Ti4MnSe8 (C2/m)

The starting structure is a calculated one, made by putting other elements into a structure from the Materials Project or the Crystallography Open Database and relaxing it with the learned potential PET-OMat.

How was it computed?
VASP relaxed the cell in PBEsol, with PBE PAW potentials (Ti_sv, Mn_pv, Se), a 500 eV cutoff, Gaussian smearing of 0.1 eV. That geometry also served for r2SCAN (VASP). A copy was also relaxed with the machine-learned potential PET-OMat-S.

Computing times, on virtual CPUs of a shared Intel Xeon server
Method | k-points | One run
PBEsol (VASP) | 6×6×5 | not given
r2SCAN (VASP) | 6×6×5 | not given
HSE06 (VASP) | 3×3×3 | not given
PET-OMat-S | n/a | under 1 s on 1 CPU
PBEsol+DMFT (w2dynamics) | 6×6×6 | 20 min on 16 CPUs
One run is the wall time to compute the 13-atom cell from scratch, at fixed geometry with those k-points, plus any analysis of its bands, orbitals and charges, which differs between methods. DMFT's k-points and times are for primitive cells, which can have fewer atoms, and one run covers its bands and all the iterations of its loop.

The formation energy's elemental references include antiferromagnetic fcc Mn. The spins were started parallel, and another order may lie lower.

Where are the atoms?
The crystal is monoclinic (C2/m). Its primitive cell in fractional coordinates:
a, b, c = 6.895, 6.895, 8.458 Å; α, β, γ = 126.77°, 126.77°, 61.31°
Ti 0.7371 0.2629 0.5
Ti 0.2629 0.7371 0.5
Ti 0.2519 0.2519 0.0087
Ti 0.7481 0.7481 0.9913
Mn 0 0 0
Se 0.0462 0.0462 0.3375
Se 0.9538 0.9538 0.6625
Se 0.4532 0.4532 0.6698
Se 0.5468 0.5468 0.3302
Se 0.9487 0.4598 0.171
Se 0.0513 0.5402 0.829
Se 0.5402 0.0513 0.829
Se 0.4598 0.9487 0.171

What does the calculation predict?
Method | Formation energy (eV/atom) | Spin moment per atom (μB) | Volume per atom (Å³) | Bulk modulus (GPa)
PBEsol | −1.092 | 0.26 | 19.48 | n/a
PET-OMat-S | −1.061 | n/a | 21.18 | 38
r2SCAN | n/a | 0.26 | n/a | n/a

It has no band gap in PBEsol, and the states at the Fermi level are mainly Ti d. Dynamical mean-field theory (PBEsol+DMFT in w2dynamics; U = 6 eV and J = 0.76 eV on Mn d; U = 3.7 eV and J = 0.57 eV on Ti d; a static U of 3 eV on Se p) describes the paramagnet at 600 K. Such results depend on U and J, and some true Mott insulators stay metals. The paramagnet is a metal whose carriers scatter off the localised d electrons of Mn, so no mass enhancement is given. It has unscreened d moments of up to 3.7 μB.

What is known of its stability?
At 0 K, PET-OMat-S finds no imaginary vibration at the zone centre.